Relaxed structures: ZrCl4

Hydrostatic pressure was applied to ZrCl4. The atoms and the lattice relaxed at each pressure.

ZrCl4 (P2/c), relaxed in r2SCAN+D3(BJ) (VASP):
{"group": "P2/c", "cell": {"a": 6.312, "b": 7.351, "c": 6.22, "beta": 109.08}, "sites": [["Cl", "4g", 0.2428, 0.1322, 0.0158], ["Cl", "4g", 0.2699, 0.3909, 0.5023], ["Zr", "2f", 0.5, 0.3331, 0.25]]}

ZrCl4 (P2/c), relaxed in PBE+D2 (ABINIT):
{"group": "P2/c", "cell": {"a": 6.394, "b": 7.483, "c": 6.218, "beta": 108.39}, "sites": [["Cl", "4g", 0.2473, 0.1371, 0.0178], ["Cl", "4g", 0.2714, 0.3914, 0.5048], ["Zr", "2f", 0.5, 0.3359, 0.25]]}

ZrCl4 (P2/c), at 1.5 GPa, relaxed in r2SCAN+D3(BJ) (VASP):
{"group": "P2/c", "cell": {"a": 6.127, "b": 7.109, "c": 6.113, "beta": 109.44}, "sites": [["Cl", "4g", 0.2379, 0.1232, 0.0043], ["Cl", "4g", 0.2612, 0.3869, 0.5023], ["Zr", "2f", 0.5, 0.3287, 0.25]]}

ZrCl4 (P2/c), at 1.5 GPa, relaxed in PBE+D3(BJ) (GPAW):
{"group": "P2/c", "cell": {"a": 6.109, "b": 7.11, "c": 6.085, "beta": 109.19}, "sites": [["Cl", "4g", 0.2377, 0.1232, 0.0038], ["Cl", "4g", 0.2605, 0.3868, 0.5035], ["Zr", "2f", 0.5, 0.3284, 0.25]]}

ZrCl4 (P2/c), at 1.5 GPa, relaxed in PBE+D2 (ABINIT):
{"group": "P2/c", "cell": {"a": 6.176, "b": 7.16, "c": 6.113, "beta": 109.05}, "sites": [["Cl", "4g", 0.2413, 0.1249, 0.0046], ["Cl", "4g", 0.2612, 0.3861, 0.5035], ["Zr", "2f", 0.5, 0.3305, 0.25]]}

ZrCl4 (P2/c), at 1.5 GPa, relaxed in LDA (SIESTA):
{"group": "P2/c", "cell": {"a": 5.953, "b": 6.917, "c": 5.95, "beta": 109.03}, "sites": [["Cl", "4g", 0.2333, 0.1182, 0.9966], ["Cl", "4g", 0.2555, 0.3849, 0.5063], ["Zr", "2f", 0.5, 0.3265, 0.25]]}

ZrCl4 (P2/c), at 3 GPa, relaxed in r2SCAN+D3(BJ) (VASP):
{"group": "P2/c", "cell": {"a": 6.014, "b": 6.968, "c": 6.033, "beta": 109.41}, "sites": [["Cl", "4g", 0.2355, 0.1185, 0.9972], ["Cl", "4g", 0.256, 0.3847, 0.5035], ["Zr", "2f", 0.5, 0.3262, 0.25]]}

ZrCl4 (P2/c), at 3 GPa, relaxed in PBE+D3(BJ) (GPAW):
{"group": "P2/c", "cell": {"a": 5.991, "b": 6.96, "c": 6.002, "beta": 109.18}, "sites": [["Cl", "4g", 0.2352, 0.1183, 0.9963], ["Cl", "4g", 0.255, 0.3845, 0.5047], ["Zr", "2f", 0.5, 0.3259, 0.25]]}

ZrCl4 (P2/c), at 3 GPa, relaxed in PBE+D2 (ABINIT):
{"group": "P2/c", "cell": {"a": 6.058, "b": 7.012, "c": 6.036, "beta": 109.09}, "sites": [["Cl", "4g", 0.239, 0.12, 0.9977], ["Cl", "4g", 0.2557, 0.3837, 0.5044], ["Zr", "2f", 0.5, 0.3283, 0.25]]}

ZrCl4 (P2/c), at 3 GPa, relaxed in LDA (SIESTA):
{"group": "P2/c", "cell": {"a": 5.86, "b": 6.8, "c": 5.882, "beta": 108.85}, "sites": [["Cl", "4g", 0.2318, 0.1145, 0.9904], ["Cl", "4g", 0.251, 0.3831, 0.5078], ["Zr", "2f", 0.5, 0.3243, 0.25]]}

ZrCl4 (P2/c), at 6 GPa, relaxed in r2SCAN+D3(BJ) (VASP):
{"group": "P2/c", "cell": {"a": 5.861, "b": 6.78, "c": 5.912, "beta": 109.15}, "sites": [["Cl", "4g", 0.2327, 0.1129, 0.9875], ["Cl", "4g", 0.2491, 0.3821, 0.506], ["Zr", "2f", 0.5, 0.3229, 0.25]]}

ZrCl4 (P2/c), at 6 GPa, relaxed in PBE+D3(BJ) (GPAW):
{"group": "P2/c", "cell": {"a": 5.834, "b": 6.76, "c": 5.879, "beta": 108.91}, "sites": [["Cl", "4g", 0.2323, 0.1124, 0.9861], ["Cl", "4g", 0.2479, 0.3818, 0.5073], ["Zr", "2f", 0.5, 0.3225, 0.25]]}

ZrCl4 (P2/c), at 6 GPa, relaxed in PBE+D2 (ABINIT):
{"group": "P2/c", "cell": {"a": 5.902, "b": 6.825, "c": 5.919, "beta": 108.96}, "sites": [["Cl", "4g", 0.2359, 0.1142, 0.9885], ["Cl", "4g", 0.2488, 0.3812, 0.5064], ["Zr", "2f", 0.5, 0.3253, 0.25]]}

ZrCl4 (P2/c), at 6 GPa, relaxed in LDA (SIESTA):
{"group": "P2/c", "cell": {"a": 5.732, "b": 6.633, "c": 5.781, "beta": 108.49}, "sites": [["Cl", "4g", 0.2298, 0.11, 0.9815], ["Cl", "4g", 0.2449, 0.3808, 0.5103], ["Zr", "2f", 0.5, 0.3215, 0.25]]}
